AlGaAs2O8 (I-4m2)

AlGaAs2O8 was derived from InAsO4 (I41/amd) by replacing In by Ga, then replacing 50% of the Ga by Al in an ordered pattern.

Our DFT code relaxed the cell in r2SCAN, with our DFT code's soft PAW datasets, plane waves to 500 eV, Gaussian smearing of 0.02 eV. That geometry also served for the hybrid HSE06 (our DFT code). A copy was also relaxed with PBEsol (our DFT code).

Computing times, on virtual CPUs of a shared AMD EPYC server
Method | k-points | One run
r2SCAN (our DFT code) | 5×5×5 | 32 s on 1 CPU
PBEsol (our DFT code) | 5×5×5 | 20 s on 1 CPU
r2SCAN+D3(BJ) (our DFT code) | 5×5×5 | 14 s on 1 CPU
HLE17 (VASP) | 5×5×5 | not given
HSE06 (our DFT code) | 3×3×3 | 39 s on 1 CPU
DD-r2SCANH (our DFT code) | 3×3×3 | 60 s on 1 CPU
HSE06+BSE (VASP) | 7×7×7 | not given
One run is the wall time to compute the 12-atom cell from scratch, at fixed geometry with those k-points, plus any analysis of its bands, orbitals and charges, which differs between methods. One run of DD-r2SCANH (our DFT code) leaves out the run for its permittivity. The time of a method with +BSE in its name includes its semilocal bands and screening, but not the run whose gap it borrows.

A machine-learned potential finds that this structure, once disturbed, distorts and gains at least 17 meV per atom.

The crystal is tetragonal (I-4m2). Its primitive cell in extended XYZ format, in Å:
12
Lattice="-3.1183 3.1183 3.1086 3.1183 -3.1183 3.1086 3.1183 3.1183 -3.1086" pbc="T T T"
O 3.118 1.861 -1.125
O 3.118 1.224 2.711
O 4.342 0 0.398
O 1.861 3.118 1.125
O 0 1.258 1.983
O 3.118 -1.224 2.711
O 1.894 0 0.398
O 1.258 0 4.234
As 0 0 3.109
As 3.118 0 1.554
Al 0 3.118 1.554
Ga 0 0 0

Property | r2SCAN | HSE06 | PBEsol
Band gap (eV) | 3.07 | 4.30 | 2.21
Formation energy (eV/atom) | −1.705 | n/a | −1.591
Volume per atom (Å³) | 10.08 | n/a | 10.15
Harmonic-mean electron mass (m_e) | 0.293 | n/a | 0.261
Harmonic-mean hole mass (m_e) | 1.74 | n/a | 1.81
Long-wavelength refractive index | 1.92 | n/a | 2.04

In r2SCAN the gap is direct; the valence edge is mainly O p; the conduction edge is mainly As s, O s and Ga s. The hybrid DD-r2SCANH in our DFT code disagrees on the band gap, giving 5.72 eV. Excitons were added by the Bethe-Salpeter equation (HSE06+BSE, in VASP), on r2SCAN bands moved rigidly to the gap of HSE06. The equation's k-mesh and limited bands can put its refractive index 5% off, or 10% near the absorption edge. HSE06's gap is often 1 to 3 eV too narrow in a wide-gap crystal, and about 1 eV in a thin film, which puts the excitons too low by as much, and an index up to 15% too high. In HSE06+BSE, the mean refractive index at 589 nm is 1.95.

At 0 K, r2SCAN finds it unstable, with imaginary vibration at the zone centre (down to 148i cm⁻¹).